Relaxed structures: PbO

In a sheet of PbO, a fraction x of the O atoms was replaced by S. Every composition used one cell of 8 atoms with 4 of these sites, and the atoms and the in-plane lattice relaxed.

A sheet of Pb4SO3, unstable to distortion according to a learned potential, relaxed in PBE (VASP):
8
Lattice="-4.3103 4.3103 0 -4.3103 -4.3103 0 0 0 15.4995" pbc="T T F"
Pb -6.465 -0.189 6.524
Pb -2.155 0.189 6.524
S -2.155 -2.155 7.75
O -4.31 0 7.75
O 0 0 7.75
O -2.155 2.155 7.75
Pb -4.499 -2.155 8.976
Pb -4.122 2.155 8.976

A sheet of Pb2SO, relaxed in PBE (VASP):
8
Lattice="-4.5954 4.5954 0 -4.5954 -4.5954 0 0 0 15.6114" pbc="T T F"
Pb -6.893 0 6.54
Pb -2.298 0 6.54
S -2.298 -2.298 7.806
O -4.595 0 7.806
O 0 0 7.806
S -2.298 2.298 7.806
Pb -4.595 -2.298 9.072
Pb -4.595 2.298 9.072

A sheet of Pb4S3O, unstable to distortion according to a learned potential, relaxed in PBE (VASP):
8
Lattice="-4.8453 4.8453 0 -4.8453 -4.8453 0 0 0 15.7232" pbc="T T F"
Pb -7.036 0 6.645
Pb -2.654 0 6.645
S -2.423 -2.423 7.862
O -4.845 0 7.862
S 0 0 7.862
S -2.423 2.423 7.862
Pb -4.845 -2.191 9.078
Pb -4.845 2.191 9.078

A sheet of PbS, relaxed in PBE (VASP):
8
Lattice="-5.0803 5.0803 0 -5.0803 -5.0803 0 0 0 15.835" pbc="T T F"
Pb -7.62 0 6.703
Pb -2.54 0 6.703
S -2.54 -2.54 7.918
S -5.08 0 7.918
S 0 0 7.918
S -2.54 2.54 7.918
Pb -5.08 -2.54 9.132
Pb -5.08 2.54 9.132
